Relaxed structures: LaYTa2O8

One point defect at a time was put into LaYTa2O8: Y-on-Ta antisite (site 2 of 2); Y interstitial. The perfect cell has 24 atoms. Its lattice was held, and the atoms relaxed.

A neutral Y interstitial in LaYTa2O8 (P2), 24-atom cell, spin-polarized, relaxed in PBE (VASP):
25
Lattice="4.6275 0 5.3844 -5.2457 5.6677 0.0059 -5.2457 -5.6677 0.0059" pbc="T T T"
Y -5.203 -4.382 0.047
Y -5.307 1.093 0.084
O -1.444 -0.568 0.557
O -6.564 -0.673 0.87
O -1.662 2.251 1.245
O -6.827 2.39 1.17
O -4.005 -2.485 1.272
O -3.922 3.236 1.527
O -4.049 0.484 1.809
O 0.898 0.821 2.038
Y -2.909 5.051 2.398
La -0.632 -1.329 2.602
Ta -2.926 1.733 2.672
Ta -2.926 -3.459 2.86
La -5.207 -1.279 2.867
O -1.616 -4.931 3.442
O -1.752 0.565 3.59
O -2.012 3.397 3.769
O -4.129 2.204 4.166
O -1.524 -2.608 4.282
O 0.902 2.224 4.315
O 0.863 -0.681 4.419
O -4.371 -0.57 4.937
Ta -3.153 -2.025 5.257
Ta 1.992 -1.916 5.333
